Trigonal Bi3SbSe3Te3 from first principles

The starting structure is that of Bi2Te3 (R-3m), with 1/2 of the Te replaced by Se and 1/4 of the Bi replaced by Sb in one ordered arrangement.

The DFT code relaxed the cell in PBE+D3(BJ), with the DFT code's soft PAW datasets, plane waves to 420 eV, Gaussian smearing of 0.02 eV. That geometry also served for the hybrid HSE03. A copy was also relaxed with the machine-learned potential PET-MAD-S 1.6+D3(BJ).

Computing times, on virtual CPUs of a shared Intel Xeon (Granite Rapids) server
Method | k-points | One run
PBE+D3(BJ) | 6×6×6 | 2.9 min on 1 CPU
r2SCAN+D4 | 6×6×6 | 2.1 min on 2 CPUs
HSE03 | 4×4×4 | 2.2 min on 8 CPUs
PET-MAD-S 1.6+D3(BJ) | n/a | under 1 s on 1 CPU
One run is the wall time to compute the 10-atom cell from scratch, at fixed geometry with those k-points, plus any analysis of its bands, orbitals and charges, which differs between methods.

Spin-orbit coupling is left out of the properties listed below, though the crystal holds Bi and Te.

data_Bi3SbSe3Te3
_symmetry_space_group_name_H-M 'R3m'
_symmetry_Int_Tables_number 160
_cell_length_a 4.236
_cell_length_b 4.236
_cell_length_c 58.352
_cell_angle_alpha 90
_cell_angle_beta 90
_cell_angle_gamma 120
loop_
_atom_site_label
_atom_site_fract_x
_atom_site_fract_y
_atom_site_fract_z
Se1 0 0 0.393
Se2 0 0 0.0018
Se3 0 0 0.8951
Sb1 0 0 0.7986
Te1 0 0 0.1026
Te2 0 0 0.4999
Te3 0 0 0.605
Bi1 0 0 0.3024
Bi2 0 0 0.2019
Bi3 0 0 0.6998

Sb has 6 Te at 2.98 to 3.17 Å.

At 0 K, PBE+D3(BJ) finds no imaginary vibration at the zone centre.

Property | PBE+D3(BJ) | HSE03 | PET-MAD-S 1.6+D3(BJ)
Band gap (eV) | 0.17 | 0.39 | n/a
Formation energy (eV/atom) | −0.288 | n/a | −0.336
Volume per atom (Å³) | 30.23 | n/a | 31.14
Bulk modulus (GPa) | n/a | n/a | 33

The PBE+D3(BJ) gap is so narrow that the bands may be crossed or inverted. The tight-binding model GFN1-xTB disagrees on the volume per atom, giving 27.77 Å³.